Relaxed structures: NbB2

In NbB2, a fraction x of the B atoms was replaced by C. Every composition used one cell of 12 atoms with 8 of these sites, and the atoms and the lattice relaxed.

NbB2 (P63/mmc), relaxed in MS-B86bl (VASP):
{"group": "P6_3/mmc", "cell": {"a": 3.051, "c": 14.682}, "sites": [["B", "2b", 0, 0, 0.25], ["B", "2c", "1/3", "2/3", 0.25], ["B", "4f", "1/3", "2/3", 0.0194], ["Nb", "4f", "1/3", "2/3", 0.6352]]}

NbB2 (P63/mmc), relaxed in HISS (our DFT code):
{"group": "P6_3/mmc", "cell": {"a": 3.035, "c": 14.531}, "sites": [["B", "2b", 0, 0, 0.25], ["B", "2c", "1/3", "2/3", 0.25], ["B", "4f", "1/3", "2/3", 0.0193], ["Nb", "4f", "1/3", "2/3", 0.6353]]}

Nb4B7C (P-6m2), relaxed in PBEsol (our DFT code):
{"group": "P-6m2", "cell": {"a": 3.018, "c": 14.505}, "sites": [["B", "1b", 0, 0, 0.5], ["B", "1c", "1/3", "2/3", 0], ["B", "1f", "2/3", "1/3", 0.5], ["B", "2h", "1/3", "2/3", 0.2293], ["B", "2i", "2/3", "1/3", 0.269], ["C", "1a", 0, 0, 0], ["Nb", "2h", "1/3", "2/3", 0.3852], ["Nb", "2i", "2/3", "1/3", 0.113]]}

Nb4B7C (P-6m2), relaxed in MS-B86bl (VASP):
{"group": "P-6m2", "cell": {"a": 3.027, "c": 14.63}, "sites": [["B", "1b", 0, 0, 0.5], ["B", "1c", "1/3", "2/3", 0], ["B", "1f", "2/3", "1/3", 0.5], ["B", "2h", "1/3", "2/3", 0.2298], ["B", "2i", "2/3", "1/3", 0.2688], ["C", "1a", 0, 0, 0], ["Nb", "2h", "1/3", "2/3", 0.3848], ["Nb", "2i", "2/3", "1/3", 0.1139]]}

Nb4B7C (P-6m2), relaxed in HISS (our DFT code):
{"group": "P-6m2", "cell": {"a": 3.013, "c": 14.449}, "sites": [["B", "1b", 0, 0, 0.5], ["B", "1c", "1/3", "2/3", 0], ["B", "1f", "2/3", "1/3", 0.5], ["B", "2h", "1/3", "2/3", 0.2298], ["B", "2i", "2/3", "1/3", 0.2687], ["C", "1a", 0, 0, 0], ["Nb", "2h", "1/3", "2/3", 0.3848], ["Nb", "2i", "2/3", "1/3", 0.113]]}

Nb4B7C (P-6m2), relaxed in HSE06 (our DFT code):
{"group": "P-6m2", "cell": {"a": 3.021, "c": 14.496}, "sites": [["B", "1b", 0, 0, 0.5], ["B", "1c", "1/3", "2/3", 0], ["B", "1f", "2/3", "1/3", 0.5], ["B", "2h", "1/3", "2/3", 0.2296], ["B", "2i", "2/3", "1/3", 0.2689], ["C", "1a", 0, 0, 0], ["Nb", "2h", "1/3", "2/3", 0.3849], ["Nb", "2i", "2/3", "1/3", 0.1131]]}

NbBC (P-6m2), relaxed in PBEsol (our DFT code):
{"group": "P-6m2", "cell": {"a": 2.864, "c": 15.309}, "sites": [["B", "1b", 0, 0, 0.5], ["B", "1c", "1/3", "2/3", 0], ["B", "2i", "2/3", "1/3", 0.2645], ["C", "1a", 0, 0, 0], ["C", "1f", "2/3", "1/3", 0.5], ["C", "2h", "1/3", "2/3", 0.2338], ["Nb", "2h", "1/3", "2/3", 0.3785], ["Nb", "2i", "2/3", "1/3", 0.1213]]}

NbBC (P-6m2), relaxed in MS-B86bl (VASP):
{"group": "P-6m2", "cell": {"a": 2.865, "c": 15.602}, "sites": [["B", "1b", 0, 0, 0.5], ["B", "1c", "1/3", "2/3", 0], ["B", "2i", "2/3", "1/3", 0.2639], ["C", "1a", 0, 0, 0], ["C", "1f", "2/3", "1/3", 0.5], ["C", "2h", "1/3", "2/3", 0.2344], ["Nb", "2h", "1/3", "2/3", 0.3766], ["Nb", "2i", "2/3", "1/3", 0.1226]]}

NbBC (P-6m2), relaxed in HISS (our DFT code):
{"group": "P-6m2", "cell": {"a": 2.846, "c": 15.423}, "sites": [["B", "1b", 0, 0, 0.5], ["B", "1c", "1/3", "2/3", 0], ["B", "2i", "2/3", "1/3", 0.2639], ["C", "1a", 0, 0, 0], ["C", "1f", "2/3", "1/3", 0.5], ["C", "2h", "1/3", "2/3", 0.2355], ["Nb", "2h", "1/3", "2/3", 0.3776], ["Nb", "2i", "2/3", "1/3", 0.1227]]}

NbBC (P-6m2), relaxed in HSE06 (our DFT code):
{"group": "P-6m2", "cell": {"a": 2.855, "c": 15.45}, "sites": [["B", "1b", 0, 0, 0.5], ["B", "1c", "1/3", "2/3", 0], ["B", "2i", "2/3", "1/3", 0.2643], ["C", "1a", 0, 0, 0], ["C", "1f", "2/3", "1/3", 0.5], ["C", "2h", "1/3", "2/3", 0.235], ["Nb", "2h", "1/3", "2/3", 0.3777], ["Nb", "2i", "2/3", "1/3", 0.1228]]}

Nb4BC7 (P-6m2), unstable to distortion according to a learned potential, relaxed in PBEsol (our DFT code):
{"group": "P-6m2", "cell": {"a": 2.757, "c": 16.176}, "sites": [["B", "1a", 0, 0, 0], ["C", "1d", "1/3", "2/3", 0.5], ["C", "1e", "2/3", "1/3", 0], ["C", "1f", "2/3", "1/3", 0.5], ["C", "2g", 0, 0, 0.2269], ["C", "2h", "1/3", "2/3", 0.2585], ["Nb", "2g", 0, 0, 0.364], ["Nb", "2h", "1/3", "2/3", 0.1199]]}

Nb4BC7 (P-6m2), unstable to distortion according to a learned potential, relaxed in MS-B86bl (VASP):
{"group": "P-6m2", "cell": {"a": 2.757, "c": 16.58}, "sites": [["B", "1a", 0, 0, 0], ["C", "1d", "1/3", "2/3", 0.5], ["C", "1e", "2/3", "1/3", 0], ["C", "1f", "2/3", "1/3", 0.5], ["C", "2g", 0, 0, 0.226], ["C", "2h", "1/3", "2/3", 0.2566], ["Nb", "2g", 0, 0, 0.3616], ["Nb", "2h", "1/3", "2/3", 0.1197]]}

Nb4BC7 (P-6m2), unstable to distortion according to a learned potential, relaxed in HISS (our DFT code):
{"group": "P-6m2", "cell": {"a": 2.735, "c": 16.288}, "sites": [["B", "1a", 0, 0, 0], ["C", "1d", "1/3", "2/3", 0.5], ["C", "1e", "2/3", "1/3", 0], ["C", "1f", "2/3", "1/3", 0.5], ["C", "2g", 0, 0, 0.2281], ["C", "2h", "1/3", "2/3", 0.2579], ["Nb", "2g", 0, 0, 0.3647], ["Nb", "2h", "1/3", "2/3", 0.1196]]}

Nb4BC7 (P-6m2), unstable to distortion according to a learned potential, relaxed in HSE06 (our DFT code):
{"group": "P-6m2", "cell": {"a": 2.746, "c": 16.35}, "sites": [["B", "1a", 0, 0, 0], ["C", "1d", "1/3", "2/3", 0.5], ["C", "1e", "2/3", "1/3", 0], ["C", "1f", "2/3", "1/3", 0.5], ["C", "2g", 0, 0, 0.2273], ["C", "2h", "1/3", "2/3", 0.2577], ["Nb", "2g", 0, 0, 0.3636], ["Nb", "2h", "1/3", "2/3", 0.1197]]}

NbC2 (P63/mmc), unstable to distortion according to a learned potential, relaxed in r2SCAN (our DFT code):
{"group": "P6_3/mmc", "cell": {"a": 2.682, "c": 17.776}, "sites": [["C", "2b", 0, 0, 0.25], ["C", "2c", "1/3", "2/3", 0.25], ["C", "4f", "1/3", "2/3", 0.0126], ["Nb", "4f", "1/3", "2/3", 0.6186]]}

NbC2 (P63/mmc), unstable to distortion according to a learned potential, relaxed in PBEsol (our DFT code):
{"group": "P6_3/mmc", "cell": {"a": 2.69, "c": 17.174}, "sites": [["C", "2b", 0, 0, 0.25], ["C", "2c", "1/3", "2/3", 0.25], ["C", "4f", "1/3", "2/3", 0.0139], ["Nb", "4f", "1/3", "2/3", 0.6182]]}

NbC2 (P63/mmc), unstable to distortion according to a learned potential, relaxed in MS-B86bl (VASP):
{"group": "P6_3/mmc", "cell": {"a": 2.684, "c": 17.786}, "sites": [["C", "2b", 0, 0, 0.25], ["C", "2c", "1/3", "2/3", 0.25], ["C", "4f", "1/3", "2/3", 0.0129], ["Nb", "4f", "1/3", "2/3", 0.6176]]}

NbC2 (P63/mmc), unstable to distortion according to a learned potential, relaxed in HISS (our DFT code):
{"group": "P6_3/mmc", "cell": {"a": 2.68, "c": 17.144}, "sites": [["C", "2b", 0, 0, 0.25], ["C", "2c", "1/3", "2/3", 0.25], ["C", "4f", "1/3", "2/3", 0.0139], ["Nb", "4f", "1/3", "2/3", 0.6183]]}

NbC2 (P63/mmc), unstable to distortion according to a learned potential, relaxed in HSE06 (our DFT code):
{"group": "P6_3/mmc", "cell": {"a": 2.687, "c": 17.28}, "sites": [["C", "2b", 0, 0, 0.25], ["C", "2c", "1/3", "2/3", 0.25], ["C", "4f", "1/3", "2/3", 0.0138], ["Nb", "4f", "1/3", "2/3", 0.6179]]}
